Triclinic Al4In2N5As from first principles

Al4In2N5As was modelled from In6N5As (P31m; itself made from InN by substitution) by replacing 66.7% of the In by Al in an ordered pattern.

Method
Structure relaxed by r2SCAN in the program VASP. Also run on that structure: the hybrid HSE06 (VASP). Relaxed separately: PBEsol (VASP).

Computing times, on virtual CPUs of a shared AMD EPYC server
Method | k-points | One run
r2SCAN (VASP) | 5×5×4 | not given
r2SCAN (GPAW) | 5×5×4 | 7.4 min on 8 CPUs
PBEsol (VASP) | 5×5×4 | not given
r2SCAN+rVV10 (VASP) | 5×5×4 | not given
MGGAC (VASP) | 5×5×4 | not given
HSE06 (VASP) | 3×3×3 | not given
HSE12 (VASP) | 3×3×3 | not given
One run is the wall time to compute the 12-atom cell from scratch, at fixed geometry with those k-points, plus any analysis of its bands, orbitals and charges, which differs between methods.

Structure
The crystal is triclinic (P1). Its primitive cell in POSCAR format:
Al4In2N5As
1.0
2.8787 0.0777 4.973
3.0249 -0.0343 -5.0575
0.0406 5.4646 0.0607
N As In Al
5 1 2 4
Direct
0.3242 0.6311 0.0838
0.9683 0.3184 0.6355
0.6853 0.6485 0.6352
0.6942 0.3703 0.1358
0.3496 0.0331 0.5929
0.9668 0.9992 0.1378
0.3339 0.6584 0.4845
0.3884 0.0093 0.9892
0.9934 0.3794 0.979
0.9958 0.9993 0.5769
0.6251 0.6125 0.9794
0.6748 0.3406 0.4899

Properties
Property | r2SCAN | HSE06 | PBEsol
Band gap (eV) | 1.55 | 2.08 | 1.04
Formation energy (eV/atom) | −0.897 | n/a | −0.764
Volume per atom (Å³) | 13.48 | n/a | 13.47
Harmonic-mean electron mass (m_e) | 0.213 | n/a | 0.178

In r2SCAN the gap is nearly direct; the valence edge is mainly N p and As p; the conduction edge is mainly N s and In s.

Stability
At 0 K, the machine-learned potential MACE-MPA-0 finds no imaginary vibration in a supercell of 24 atoms. Its r2SCAN energy of mixing from In6N5As and Al6N5As in the P31m structure is +22 meV/atom.